Relaxed structures: PtAg7

In PtAg7, every Ag atom was replaced by Li, In or Hg. Each began in the structure of PtAg7, and the atoms and the lattice relaxed within its symmetry.

PtAg7 (Fm-3m), relaxed in PBEsol (VASP):
{"group": "Fm-3m", "cell": {"a": 8.049}, "sites": [["Ag", "4b", 0, 0, 0.5], ["Ag", "24d", 0, 0.25, 0.25], ["Pt", "4a", 0, 0, 0]]}

PtIn7 (Fm-3m), unstable to distortion according to a learned potential, relaxed in PBEsol (VASP):
{"group": "Fm-3m", "cell": {"a": 8.997}, "sites": [["In", "4b", 0, 0, 0.5], ["In", "24d", 0, 0.25, 0.25], ["Pt", "4a", 0, 0, 0]]}

PtHg7 (Fm-3m), unstable to distortion according to a learned potential, relaxed in PBEsol (VASP):
{"group": "Fm-3m", "cell": {"a": 8.721}, "sites": [["Hg", "4b", 0, 0, 0.5], ["Hg", "24d", 0, 0.25, 0.25], ["Pt", "4a", 0, 0, 0]]}

PtLi7 (Fm-3m), held on the lattice of PtAg7, relaxed in r2SCAN (VASP):
{"group": "Fm-3m", "cell": {"a": 8.151}, "sites": [["Li", "4b", 0, 0, 0.5], ["Li", "24d", 0, 0.25, 0.25], ["Pt", "4a", 0, 0, 0]]}

PtLi7 (Fm-3m), held on the lattice of PtAg7, relaxed in PBEsol (VASP):
{"group": "Fm-3m", "cell": {"a": 8.049}, "sites": [["Li", "4b", 0, 0, 0.5], ["Li", "24d", 0, 0.25, 0.25], ["Pt", "4a", 0, 0, 0]]}
